Computed properties of CaPtCu2 (R3m)

CaPtCu2 was built from BaNiCu2 (R3m) by replacing Ba by Ca, then replacing Ni by Pt.

Our DFT code relaxed the cell in r2SCAN, with our DFT code's soft PAW datasets, plane waves to 500 eV, Gaussian smearing of 0.1 eV. A copy was also relaxed with the hybrid HSE06 (our DFT code), PBEsol (our DFT code) and the machine-learned potential PET-OMat-S.

Computing times, on virtual CPUs of a shared AMD EPYC server
Method | k-points | One run
r2SCAN (our DFT code) | 11×11×11 | 85 s on 1 CPU
r2SCAN (VASP) | 11×11×11 | not given
PBEsol (our DFT code) | 11×11×11 | 53 s on 1 CPU
r2SCAN+rVV10 (our DFT code) | 11×11×11 | 42 s on 1 CPU
HISS (our DFT code) | 9×9×9 | 61 s on 6 CPUs
HSE06 (our DFT code) | 9×9×9 | 50 s on 6 CPUs
PET-OMat-S | n/a | under 1 s on 1 CPU
One run is the wall time to compute the 4-atom cell from scratch, at fixed geometry with those k-points, plus any analysis of its bands, orbitals and charges, which differs between methods.

The Fermi velocity is from interpolated bands, which at times puts it 10 to 20% too low. HSE06 tends to make a metal's bands too wide and its moments too large, so a GGA is often nearer to measurement. The density of states is a broadened average over interpolated bands, and can be 20% or more from the value at the Fermi level itself.

The crystal is trigonal (R3m). Its primitive cell in JSON:
{"lattice_angstrom": [[2.1338, 3.6959, 0.0], [-2.1338, 3.6959, 0.0], [0.0, -2.4639, 4.8181]], "species": ["Pt", "Cu", "Cu", "Ca"], "fractional": [[0.8057, 0.8057, 0.4172], [0.4981, 0.4981, 0.4944], [0.1915, 0.1915, 0.5746], [0.002, 0.002, 0.0059]]}

Property | r2SCAN | HSE06 | PBEsol | PET-OMat-S
Formation energy (eV/atom) | −0.390 | −0.393 | −0.313 | −0.366
Volume per atom (Å³) | 19.00 | 19.39 | 18.59 | 19.39
Bulk modulus (GPa) | n/a | n/a | 67 | 59
Density of states at E_F (states/eV per atom) | 0.35 | 0.29 | 0.37 | n/a
Shear modulus (GPa) | n/a | n/a | 31 | 27
Debye temperature from elasticity (K) | n/a | n/a | 246 | 229
Highest phonon at Γ (cm⁻¹) | 241 | 230 | 247 | 230
Mean Fermi velocity (10⁵ m/s) | 6.8 | 8.1 | 6.4 | n/a

It has no band gap in r2SCAN. It has none in HISS or HSE06 either.

At 0 K, r2SCAN finds no imaginary vibration at the zone centre.